Relaxed structures: PuB2C

In PuB2C, a fraction x of the Pu atoms was replaced by La. Every composition used one cell of 12 atoms with 3 of these sites, and the atoms and the lattice relaxed.

PuB2C (R-3m), spin-polarized, relaxed in SOGGA (VASP):
{"group": "R-3m", "cell": {"a": 6.512, "c": 10.454}, "sites": [["B", "18g", 0, 0.2717, 0.5], ["C", "9d", 0, 0.5, 0.5], ["Pu", "3a", 0, 0, 0], ["Pu", "6c", 0, 0, 0.3118]]}

LaPu2B6C3 (R-3m), spin-polarized, not the ground state, relaxed in SOGGA (VASP):
{"group": "R-3m", "cell": {"a": 6.551, "c": 10.876}, "sites": [["B", "18g", 0, 0.272, 0.5], ["C", "9d", 0, 0.5, 0.5], ["La", "3a", 0, 0, 0], ["Pu", "6c", 0, 0, 0.3101]]}

La2PuB6C3 (R-3m), spin-polarized, not the ground state, relaxed in SOGGA (VASP):
{"group": "R-3m", "cell": {"a": 6.619, "c": 11.396}, "sites": [["B", "18g", 0, 0.2754, 0.5], ["C", "9d", 0, 0.5, 0.5], ["La", "6c", 0, 0, 0.312], ["Pu", "3a", 0, 0, 0]]}

La2PuB6C3 (R-3m), spin-polarized, not the ground state, relaxed in r2SCAN (VASP):
{"group": "R-3m", "cell": {"a": 6.688, "c": 11.673}, "sites": [["B", "18g", 0, 0.277, 0.5], ["C", "9d", 0, 0.5, 0.5], ["La", "6c", 0, 0, 0.3109], ["Pu", "3a", 0, 0, 0]]}

LaB2C (R-3m), relaxed in SOGGA (VASP):
{"group": "R-3m", "cell": {"a": 6.654, "c": 11.708}, "sites": [["B", "18g", 0, 0.2757, 0.5], ["C", "9d", 0, 0.5, 0.5], ["La", "3a", 0, 0, 0], ["La", "6c", 0, 0, 0.3102]]}
